Relaxed structures: Si2GeO6

In Si2GeO6, one Ge atom in 4 was replaced by Al, Ag or Sb. All runs used one cell of 36 atoms, in which the atoms and the lattice relaxed.

Al substituting for Ge in Si2GeO6 (C2), 1 in 4, spin-polarized, relaxed in PBE (VASP):
{"group": "C2", "cell": {"a": 11.198, "b": 10.031, "c": 10.523, "beta": 121.82}, "sites": [["Al", "2a", 0, 0.7337, 0], ["Ge", "2a", 0, 0.2357, 0], ["Ge", "4c", 0.2459, 0.4868, 0.4944], ["O", "4c", 0.0037, 0.6345, 0.865], ["O", "4c", 0.0131, 0.1321, 0.1411], ["O", "4c", 0.0776, 0.279, 0.7117], ["O", "4c", 0.0863, 0.7818, 0.7111], ["O", "4c", 0.0983, 0.0794, 0.425], ["O", "4c", 0.1034, 0.5974, 0.4276], ["O", "4c", 0.15, 0.3362, 0.0678], ["O", "4c", 0.1511, 0.8323, 0.0912], ["O", "4c", 0.1641, 0.5295, 0.7747], ["O", "4c", 0.1678, 0.0311, 0.7911], ["O", "4c", 0.2315, 0.3883, 0.3498], ["O", "4c", 0.2403, 0.3775, 0.6207], ["Si", "4c", 0.0336, 0.1306, 0.7355], ["Si", "4c", 0.0374, 0.6351, 0.7338], ["Si", "4c", 0.2095, 0.3791, 0.7569], ["Si", "4c", 0.2178, 0.8846, 0.7702]]}

Ag substituting for Ge in Si2GeO6 (C2), 1 in 4, spin-polarized, relaxed in PBE (VASP):
{"group": "C2", "cell": {"a": 11.495, "b": 9.92, "c": 10.426, "beta": 121.93}, "sites": [["Ag", "2a", 0, 0.7602, 0], ["Ge", "2a", 0, 0.235, 0], ["Ge", "4c", 0.2407, 0.4874, 0.5113], ["O", "4c", 0.0054, 0.1243, 0.8714], ["O", "4c", 0.045, 0.6822, 0.197], ["O", "4c", 0.0629, 0.2751, 0.6953], ["O", "4c", 0.0962, 0.5913, 0.4498], ["O", "4c", 0.104, 0.7703, 0.6894], ["O", "4c", 0.1072, 0.0768, 0.4234], ["O", "4c", 0.1438, 0.3413, 0.0803], ["O", "4c", 0.1481, 0.522, 0.7976], ["O", "4c", 0.1602, 0.0243, 0.7711], ["O", "4c", 0.1919, 0.8043, 0.0658], ["O", "4c", 0.2195, 0.3907, 0.3603], ["O", "4c", 0.2448, 0.8893, 0.341], ["Si", "4c", 0.0322, 0.1239, 0.7317], ["Si", "4c", 0.0333, 0.6411, 0.7155], ["Si", "4c", 0.1965, 0.3745, 0.7712], ["Si", "4c", 0.2241, 0.8836, 0.7548]]}

Sb substituting for Ge in Si2GeO6 (C2), 1 in 4, spin-polarized, relaxed in PBE (VASP):
{"group": "C2", "cell": {"a": 11.231, "b": 9.984, "c": 10.582, "beta": 121.1}, "sites": [["Ge", "2a", 0, 0.767, 0], ["Ge", "4c", 0.2364, 0.0145, 0.4881], ["O", "4c", 0.0607, 0.6619, 0.9123], ["O", "4c", 0.0837, 0.1627, 0.9305], ["O", "4c", 0.1054, 0.718, 0.6906], ["O", "4c", 0.1092, 0.9667, 0.7772], ["O", "4c", 0.1105, 0.4689, 0.7799], ["O", "4c", 0.1165, 0.125, 0.3532], ["O", "4c", 0.1327, 0.6084, 0.3667], ["O", "4c", 0.1344, 0.2182, 0.7153], ["O", "4c", 0.1359, 0.8704, 0.1267], ["O", "4c", 0.1413, 0.9163, 0.5435], ["O", "4c", 0.1574, 0.3601, 0.1943], ["O", "4c", 0.186, 0.4118, 0.5837], ["Sb", "2a", 0, 0.294, 0], ["Si", "4c", 0.0345, 0.6145, 0.752], ["Si", "4c", 0.0513, 0.1187, 0.7663], ["Si", "4c", 0.1734, 0.8654, 0.7056], ["Si", "4c", 0.2007, 0.3677, 0.7394]]}
